Relaxed structures: VB2

Films of VB2 with (10-11) faces were cut to different thicknesses. Each has the bulk's composition, and bare surfaces. The in-plane lattice was held at the bulk's, and all atoms relaxed.

VB2 (P6/mmm), relaxed in r2SCAN+D3(BJ)-ATM:
{"group": "P6/mmm", "cell": {"a": 2.979, "c": 3.004}, "sites": [["B", "2d", "1/3", "2/3", 0.5], ["V", "1a", 0, 0, 0]]}

The (10-11) surface of VB2 (P6/mmm), 3.9 Å film, relaxed in r2SCAN:
6
Lattice="2.9851 0 0 -1.4925 3.971 0 0 0 15.6041" pbc="T T F"
B 0 3.369 6.531
B 0 0.06 6.944
V 1.493 1.755 6.897
B 0 1.064 8.66
V 0 3.34 8.707
B 1.493 1.726 9.073

The (10-11) surface of VB2 (P6/mmm), 3.9 Å film, relaxed in PBEsol:
6
Lattice="2.9806 0 0 -1.4903 3.9484 0 0 0 15.6041" pbc="T T F"
B 0 3.346 6.535
V 1.49 1.743 6.904
B 0 0.057 6.971
B 0 1.061 8.633
V 0 3.324 8.7
B 1.49 1.721 9.069

The (10-11) surface of VB2 (P6/mmm), 3.9 Å film, relaxed in r2SCAN+D3(BJ)-ATM:
6
Lattice="2.9786 0 0 -1.4893 3.9593 0 0 0 15.6041" pbc="T T F"
B 0 3.358 6.53
B 0 0.06 6.945
V 1.489 1.75 6.898
B 0 1.061 8.659
V 0 3.331 8.706
B 1.489 1.722 9.074

The (10-11) surface of VB2 (P6/mmm), 7.8 Å film, relaxed in r2SCAN:
12
Lattice="2.9851 0 0 -1.4925 3.971 0 0 0 19.5102" pbc="T T F"
B 0 3.409 6.53
B 0 0.073 6.906
V 1.493 1.775 6.924
B 0 1.125 8.425
V 0 3.4 8.786
B 1.493 1.701 9.097
B 1.493 2.82 10.413
V 0 1.121 10.724
B 0 3.396 11.086
B 1.493 0.478 12.604
V 1.493 2.747 12.586
B 0 1.113 12.98

The (10-11) surface of VB2 (P6/mmm), 7.8 Å film, relaxed in PBEsol:
12
Lattice="2.9806 0 0 -1.4903 3.9484 0 0 0 19.5102" pbc="T T F"
B 0 3.372 6.54
B 0 0.061 6.926
V 1.49 1.752 6.937
B 0 1.112 8.43
V 0 3.376 8.791
B 1.49 1.686 9.1
B 1.49 2.809 10.41
V 0 1.12 10.719
B 0 3.384 11.08
B 1.49 0.487 12.584
V 1.49 2.744 12.574
B 0 1.124 12.97

The (10-11) surface of VB2 (P6/mmm), 7.8 Å film, relaxed in r2SCAN+D3(BJ)-ATM:
12
Lattice="2.9786 0 0 -1.4893 3.9593 0 0 0 19.5102" pbc="T T F"
B 0 3.396 6.534
B 0 0.071 6.913
V 1.489 1.767 6.93
B 0 1.12 8.428
V 0 3.389 8.789
B 1.489 1.695 9.099
B 1.489 2.813 10.411
V 0 1.119 10.721
B 0 3.388 11.082
B 1.489 0.478 12.598
V 1.489 2.741 12.58
B 0 1.112 12.976

The (10-11) surface of VB2 (P6/mmm), 11.7 Å film, relaxed in r2SCAN:
18
Lattice="2.9851 0 0 -1.4925 3.971 0 0 0 23.4163" pbc="T T F"
B 0 3.427 6.512
B 0 0.087 6.887
V 1.493 1.788 6.919
B 0 1.138 8.41
V 0 3.413 8.783
B 1.493 1.71 9.089
B 1.493 2.837 10.395
V 0 1.134 10.74
B 0 3.4 11.048
B 1.493 0.548 12.368
V 1.493 2.813 12.676
B 0 1.11 13.021
B 0 2.237 14.327
V 1.493 0.535 14.634
B 1.493 2.81 15.006
V 0 2.159 16.498
B 1.493 3.861 16.529
B 1.493 0.521 16.905

The (10-11) surface of VB2 (P6/mmm), 11.7 Å film, relaxed in PBEsol:
18
Lattice="2.9806 0 0 -1.4903 3.9484 0 0 0 23.4163" pbc="T T F"
B 0 3.378 6.531
B 0 0.063 6.915
V 1.49 1.754 6.941
B 0 1.111 8.424
V 0 3.376 8.796
B 1.49 1.683 9.099
B 1.49 2.813 10.401
V 0 1.121 10.745
B 0 3.375 11.051
B 1.49 0.55 12.365
V 1.49 2.804 12.672
B 0 1.112 13.016
B 0 2.242 14.317
V 1.49 0.549 14.62
B 1.49 2.814 14.992
V 0 2.171 16.476
B 1.49 3.862 16.501
B 1.49 0.547 16.886

The (10-11) surface of VB2 (P6/mmm), 11.7 Å film, relaxed in r2SCAN+D3(BJ)-ATM:
18
Lattice="2.9786 0 0 -1.4893 3.9593 0 0 0 23.4163" pbc="T T F"
B 0 3.412 6.521
B 0 0.083 6.899
V 1.489 1.779 6.929
B 0 1.131 8.419
V 0 3.4 8.791
B 1.489 1.702 9.096
B 1.489 2.828 10.399
V 0 1.13 10.743
B 0 3.389 11.05
B 1.489 0.547 12.366
V 1.489 2.806 12.674
B 0 1.108 13.017
B 0 2.234 14.32
V 1.489 0.536 14.625
B 1.489 2.805 14.997
V 0 2.157 16.487
B 1.489 3.853 16.517
B 1.489 0.524 16.895

The (10-11) surface of VB2 (P6/mmm), 15.6 Å film, relaxed in r2SCAN:
24
Lattice="2.9851 0 0 -1.4925 3.971 0 0 0 27.3224" pbc="T T F"
B 0 3.438 6.506
B 0 0.099 6.878
V 1.493 1.799 6.91
B 0 1.15 8.403
V 0 3.43 8.778
B 1.493 1.728 9.075
B 1.493 2.85 10.386
V 0 1.146 10.729
B 0 3.416 11.035
B 1.493 0.563 12.349
V 1.493 2.827 12.678
B 0 1.124 13.009
B 0 2.25 14.313
V 1.493 0.546 14.645
B 1.493 2.81 14.973
B 1.493 3.929 16.288
V 0 2.227 16.593
B 1.493 0.523 16.936
B 1.493 1.645 18.248
V 1.493 3.915 18.544
B 0 2.223 18.919
V 1.493 1.574 20.413
B 0 3.274 20.445
B 1.493 3.907 20.817

The (10-11) surface of VB2 (P6/mmm), 15.6 Å film, relaxed in PBEsol:
24
Lattice="2.9806 0 0 -1.4903 3.9484 0 0 0 27.3224" pbc="T T F"
B 0 3.375 6.534
B 0 0.062 6.916
V 1.49 1.751 6.941
B 0 1.11 8.426
V 0 3.379 8.802
B 1.49 1.687 9.095
B 1.49 2.812 10.401
V 0 1.119 10.743
B 0 3.377 11.047
B 1.49 0.55 12.356
V 1.49 2.805 12.683
B 0 1.113 13.012
B 0 2.241 14.311
V 1.49 0.55 14.64
B 1.49 2.804 14.966
B 1.49 3.926 16.275
V 0 2.235 16.579
B 1.49 0.542 16.921
B 1.49 1.667 18.227
V 1.49 3.924 18.521
B 0 2.244 18.896
V 1.49 1.603 20.382
B 0 3.292 20.406
B 1.49 3.927 20.788

The (10-11) surface of VB2 (P6/mmm), 15.6 Å film, relaxed in r2SCAN+D3(BJ)-ATM:
24
Lattice="2.9786 0 0 -1.4893 3.9593 0 0 0 27.3224" pbc="T T F"
B 0 3.42 6.52
B 0 0.094 6.895
V 1.489 1.788 6.926
B 0 1.141 8.417
V 0 3.414 8.791
B 1.489 1.718 9.087
B 1.489 2.838 10.395
V 0 1.139 10.737
B 0 3.402 11.042
B 1.489 0.56 12.353
V 1.489 2.818 12.681
B 0 1.12 13.011
B 0 2.244 14.311
V 1.489 0.545 14.642
B 1.489 2.804 14.969
B 1.489 3.921 16.281
V 0 2.224 16.585
B 1.489 0.526 16.927
B 1.489 1.646 18.235
V 1.489 3.909 18.531
B 0 2.223 18.905
V 1.489 1.576 20.397
B 0 3.27 20.428
B 1.489 3.903 20.802
